Relaxed structures: CaTlSCl

Sheets with different numbers of (0001) layers were taken from layered CaTlSCl, stacked as in the bulk. Indices refer to the conventional cell of the ordered crystal (R3m). Each sheet stands free in vacuum, and its atoms and in-plane lattice relaxed.

CaTlSCl (R3m), relaxed in optB88-vdW (SIESTA):
{"group": "R3m", "cell": {"a": 4.1, "c": 23.332}, "sites": [["Ca", "3a", 0, 0, 0.8075], ["Cl", "3a", 0, 0, 0.2081], ["S", "3a", 0, 0, 0.4108], ["Tl", "3a", 0, 0, 0.9949]]}

A sheet of CaTlSCl (R3m), 1 layer, relaxed in rev-vdW-DF2 (VASP):
4
Lattice="4.0441 0 0 -2.022 3.5023 0 0 0 17.9193" pbc="T T F"
Tl 0 0 6.55
S 2.022 1.167 8.323
Ca 0 2.335 9.937
Cl 0 0 11.357

A sheet of CaTlSCl (R3m), 1 layer, relaxed in r2SCAN+rVV10 (VASP):
4
Lattice="4.0336 0 0 -2.0168 3.4932 0 0 0 17.9193" pbc="T T F"
Tl 0 0 6.552
S 2.017 1.164 8.312
Ca 0 2.329 9.938
Cl 0 0 11.364

A sheet of CaTlSCl (R3m), 1 layer, relaxed in optB88-vdW (SIESTA):
4
Lattice="4.0861 0 0 -2.043 3.5386 0 0 0 17.9193" pbc="T T F"
Tl 0 0 6.528
S 2.043 1.18 8.332
Ca 0 2.359 9.945
Cl 0 0 11.362

A sheet of CaTlSCl (R3m), 2 layers, relaxed in rev-vdW-DF2 (VASP):
8
Lattice="4.0504 0 0 -2.0252 3.5077 0 0 0 25.6946" pbc="T T F"
Tl 0 0 6.442
S 2.025 1.169 8.212
Ca 0 2.338 9.823
Cl 0 0 11.235
Tl 0 2.338 14.446
S 0 0 16.212
Ca 2.025 1.169 17.824
Cl 0 2.338 19.24

A sheet of CaTlSCl (R3m), 2 layers, relaxed in r2SCAN+rVV10 (VASP):
8
Lattice="4.0394 0 0 -2.0197 3.4982 0 0 0 25.6946" pbc="T T F"
Tl 0 0 6.454
S 2.02 1.166 8.211
Ca 0 2.332 9.835
Cl 0 0 11.251
Tl 0 2.332 14.437
S 0 0 16.192
Ca 2.02 1.166 17.816
Cl 0 2.332 19.239

A sheet of CaTlSCl (R3m), 2 layers, relaxed in optB88-vdW (SIESTA):
8
Lattice="4.0974 0 0 -2.0487 3.5484 0 0 0 25.6946" pbc="T T F"
Tl 0 0 6.444
S 2.049 1.183 8.245
Ca 0 2.366 9.853
Cl 0 0 11.256
Tl 0 2.366 14.404
S 0 0 16.2
Ca 2.049 1.183 17.81
Cl 0 2.366 19.221

A sheet of CaTlSCl (R3m), 3 layers, relaxed in rev-vdW-DF2 (VASP):
12
Lattice="4.0507 0 0 -2.0254 3.508 0 0 0 33.4698" pbc="T T F"
Tl 0 0 6.351
S 2.025 1.169 8.149
Ca 0 2.339 9.733
Cl 0 0 11.177
Tl 0 2.339 14.326
S 0 0 16.117
Ca 2.025 1.169 17.699
Cl 0 2.339 19.143
Tl 2.025 1.169 22.288
S 0 2.339 24.063
Ca 0 0 25.669
Cl 2.025 1.169 27.087

A sheet of CaTlSCl (R3m), 3 layers, relaxed in optB88-vdW (SIESTA):
12
Lattice="4.0933 0 0 -2.0466 3.5449 0 0 0 33.4698" pbc="T T F"
Tl 0 0 6.33
S 2.047 1.182 8.177
Ca 0 2.363 9.745
Cl 0 0 11.206
Tl 0 2.363 14.298
S 0 0 16.136
Ca 2.047 1.182 17.703
Cl 0 2.363 19.164
Tl 2.047 1.182 22.246
S 0 2.363 24.06
Ca 0 0 25.661
Cl 2.047 1.182 27.077
